Monoclinic Cu2Ge2PBi3 from first principles

This crystal was modelled from Cu2Sn2PAs3 (C2) by replacing As by Bi, then replacing Sn by Ge.

Method
Structure relaxed by r2SCAN in the program VASP. Also run on that structure: the hybrid HSE06 (VASP). Relaxed separately: the machine-learned potential PET-MAD-S 1.6.

Computing times, on virtual CPUs of a shared Intel Xeon server
Method | k-points | One run
r2SCAN (VASP) | 7×7×7 | not given
r2SCAN (GPAW) | 7×7×7 | 7.6 min on 8 CPUs
HSE06 (VASP) | 6×6×6 | not given
PET-MAD-S 1.6 | n/a | under 1 s on 1 CPU
One run is the wall time to compute the 8-atom cell from scratch, at fixed geometry with those k-points, plus any analysis of its bands, orbitals and charges, which differs between methods. HSE06 (VASP) takes its exact exchange from every second k-point along each axis.

The formation energy's elemental references include orthorhombic P. HSE06 tends to make a metal's bands too wide and its moments too large, so a GGA is often nearer to measurement. The density of states is a broadened average over interpolated bands, and can be 20% or more from the value at the Fermi level itself.

Properties
Property | r2SCAN | HSE06 | PET-MAD-S 1.6
Formation energy (eV/atom) | 0.161 | n/a | 0.166
Volume per atom (Å³) | 26.10 | n/a | 26.05
Bulk modulus (GPa) | n/a | n/a | 55
Density of states at E_F (states/eV per atom) | 0.21 | 0.11 | n/a

It has no band gap in r2SCAN. It has none in HSE06 either.

Stability
At 0 K, PET-MAD-S 1.6 finds no imaginary vibration in a supercell of 64 atoms. In r2SCAN it is unstable against its elements.

Structure
The crystal is monoclinic (C2). Its primitive cell in POSCAR format:
Cu2Ge2PBi3
1.0
6.1211 -3.1759 0.3309
6.1211 3.1759 0.3309
-2.1429 0 5.2548
P Cu Bi Ge
1 2 3 2
Direct
0.7582 0.2418 0.5
0.0629 0.1405 0.813
0.8595 0.9371 0.187
0.2612 0.7388 0
0.5274 0.9494 0.7987
0.0506 0.4726 0.2013
0.6557 0.594 0.3843
0.406 0.3443 0.6157